Relaxed structures: NiNbO4

Films of NiNbO4 were cut with (001) or (010) faces. Each has the bulk's composition, and bare surfaces. The in-plane lattice was held at the bulk's, and all atoms relaxed.

NiNbO4 (P2/c), spin-polarized, relaxed in r2SCAN+rVV10:
{"group": "P2/c", "cell": {"a": 4.516, "b": 5.415, "c": 5.009, "beta": 94.31}, "sites": [["Nb", "2e", 0, 0.1903, 0.25], ["Ni", "2f", 0.5, 0.3496, 0.75], ["O", "4g", 0.2334, 0.1126, 0.5866], ["O", "4g", 0.2706, 0.3991, 0.0845]]}

The (001) surface of NiNbO4 (P2/c), 9.9 Å film, spin-polarized, relaxed in r2SCAN+rVV10:
24
Lattice="4.5151 0 0 0 5.415 0 0 0 22.172" pbc="T T F"
O 0.856 2.762 6.338
O 1.039 0.172 6.654
Ni 1.978 1.689 7.293
Nb 0.265 4.097 7.446
O 2.919 3.343 7.793
O 3.296 0.633 8.132
O 0.875 2.286 8.921
O 0.903 4.786 9.146
Nb 4.129 0.913 9.774
Ni 2.004 3.494 9.824
O 2.942 2.117 10.584
O 3.169 4.75 10.638
O 0.668 0.665 11.534
O 0.895 3.298 11.588
Ni 1.832 1.921 12.348
Nb 4.223 4.502 12.398
O 2.933 0.629 13.026
O 2.962 3.129 13.251
O 0.541 4.782 14.04
O 0.918 2.073 14.379
Nb 3.572 1.318 14.727
Ni 1.858 3.726 14.879
O 2.798 5.243 15.518
O 2.98 2.653 15.834

The (010) surface of NiNbO4 (P2/c), 10.9 Å film, spin-polarized, relaxed in r2SCAN:
24
Lattice="5.0272 -0.0702 0 -0.2673 4.5158 0 0 0 22.6351" pbc="T T F"
O 2.516 0.977 6.405
O 4.758 3.433 6.405
Nb 1.257 -0.018 7.245
Ni 3.637 2.205 7.616
O 0.176 1.247 8.212
O 2.07 3.233 8.212
O 2.661 1.15 9.217
O 4.613 3.26 9.217
Ni 1.123 2.24 9.479
Nb 3.77 -0.053 10.233
O 0.338 1.066 10.767
O 1.908 3.414 10.767
O 2.852 1.031 11.868
O 4.422 3.379 11.868
Nb 1.257 -0.018 12.403
Ni 3.637 2.205 13.156
O 0.147 1.186 13.418
O 2.099 3.295 13.418
O 2.69 1.212 14.423
O 4.584 3.198 14.423
Ni 1.123 2.24 15.019
Nb 3.77 -0.053 15.391
O 0.002 1.013 16.23
O 2.244 3.468 16.23

The (010) surface of NiNbO4 (P2/c), 10.9 Å film, spin-polarized, relaxed in PBEsol:
24
Lattice="4.9777 0.0026 0 -0.1998 4.4785 0 0 0 22.6351" pbc="T T F"
O 2.53 1.023 6.384
O 4.736 3.459 6.384
Nb 1.244 0.001 7.182
Ni 3.633 2.241 7.64
O 0.188 1.261 8.14
O 2.101 3.219 8.14
O 2.679 1.171 9.184
O 4.588 3.312 9.184
Ni 1.145 2.24 9.441
Nb 3.733 0.002 10.287
O 0.354 1.065 10.744
O 1.935 3.415 10.744
O 2.843 1.066 11.891
O 4.424 3.416 11.891
Nb 1.244 0.001 12.348
Ni 3.633 2.241 13.194
O 0.19 1.17 13.451
O 2.099 3.31 13.451
O 2.677 1.262 14.495
O 4.59 3.22 14.495
Ni 1.145 2.24 14.995
Nb 3.733 0.002 15.454
O 0.042 1.022 16.251
O 2.248 3.458 16.251

The (010) surface of NiNbO4 (P2/c), 10.9 Å film, spin-polarized, relaxed in r2SCAN+rVV10:
24
Lattice="5.0074 -0.0761 0 -0.2716 4.5075 0 0 0 22.6351" pbc="T T F"
O 2.503 0.98 6.423
O 4.736 3.413 6.423
Nb 1.252 -0.019 7.267
Ni 3.62 2.197 7.627
O 0.162 1.237 8.235
O 2.071 3.232 8.235
O 2.64 1.145 9.22
O 4.599 3.248 9.22
Ni 1.116 2.235 9.493
Nb 3.756 -0.057 10.227
O 0.335 1.068 10.778
O 1.897 3.402 10.778
O 2.839 1.03 11.857
O 4.4 3.364 11.857
Nb 1.252 -0.019 12.408
Ni 3.62 2.197 13.142
O 0.136 1.183 13.415
O 2.096 3.286 13.415
O 2.665 1.199 14.4
O 4.574 3.194 14.4
Ni 1.116 2.235 15.008
Nb 3.756 -0.057 15.368
O 0 1.018 16.213
O 2.232 3.451 16.213
